Relaxed structures: GaTa4Se8

Films of GaTa4Se8 with (001) faces were cut to different thicknesses. Each has the bulk's composition, and bare surfaces. The in-plane lattice was held at the bulk's, and all atoms relaxed.

The (001) surface of GaTa4Se8 (F-43m), 5.2 Å film, relaxed in PBEsol (GPAW):
13
Lattice="7.3138 0 0 0 7.3138 0 0 0 15.8292" pbc="T T F"
Se 3.657 1.899 6.203
Se 3.657 5.415 6.203
Se 0 2.019 6.497
Se 0 5.295 6.497
Ta 1.997 3.657 7.077
Ta 5.317 3.657 7.077
Ga 0 0 7.915
Ta 3.657 1.997 8.752
Ta 3.657 5.317 8.752
Se 2.019 0 9.332
Se 5.295 0 9.332
Se 1.899 3.657 9.627
Se 5.415 3.657 9.627

The (001) surface of GaTa4Se8 (F-43m), 10.3 Å film, relaxed in PBEsol (GPAW):
26
Lattice="7.3138 0 0 0 7.3138 0 0 0 20.9999" pbc="T T F"
Se 0 2.022 6.412
Se 0 5.292 6.412
Se 3.657 1.788 6.47
Se 3.657 5.525 6.47
Ta 2.017 3.657 7.044
Ta 5.297 3.657 7.044
Ga 0 0 7.842
Ta 3.657 2.202 9.019
Ta 3.657 5.112 9.019
Se 2.003 0 9.29
Se 5.311 0 9.29
Se 1.627 3.657 9.45
Se 5.687 3.657 9.45
Se 0 2.03 11.55
Se 0 5.284 11.55
Se 3.657 1.654 11.71
Se 3.657 5.66 11.71
Ta 1.455 0 11.981
Ta 5.859 0 11.981
Ga 3.657 3.657 13.157
Ta 0 1.64 13.956
Ta 0 5.674 13.956
Se 1.869 0 14.53
Se 5.445 0 14.53
Se 1.635 3.657 14.588
Se 5.679 3.657 14.588

The (001) surface of GaTa4Se8 (F-43m), 15.5 Å film, relaxed in PBEsol (GPAW):
39
Lattice="7.3138 0 0 0 7.3138 0 0 0 26.1706" pbc="T T F"
Se 3.657 1.811 6.44
Se 0 2.011 6.404
Se 0 5.303 6.404
Se 3.657 5.503 6.44
Ta 1.999 3.657 7.044
Ta 5.314 3.657 7.044
Ga 0 0 7.846
Ta 3.657 2.214 8.99
Ta 3.657 5.1 8.99
Se 2.004 0 9.289
Se 5.31 0 9.289
Se 1.615 3.657 9.455
Se 5.698 3.657 9.455
Se 3.657 1.661 11.674
Se 0 1.997 11.687
Se 0 5.317 11.687
Se 3.657 5.653 11.674
Ta 1.5 0 12.004
Ta 5.814 0 12.004
Ga 3.657 3.657 13.085
Ta 0 1.5 14.166
Ta 0 5.814 14.166
Se 1.997 0 14.484
Se 5.317 0 14.484
Se 1.661 3.657 14.496
Se 5.653 3.657 14.496
Se 3.657 1.615 16.716
Se 3.657 5.698 16.716
Se 0 2.004 16.881
Se 0 5.31 16.881
Ta 2.214 3.657 17.181
Ta 5.1 3.657 17.181
Ga 0 0 18.324
Ta 3.657 1.999 19.127
Ta 3.657 5.314 19.127
Se 1.811 3.657 19.731
Se 5.503 3.657 19.731
Se 2.011 0 19.766
Se 5.303 0 19.766
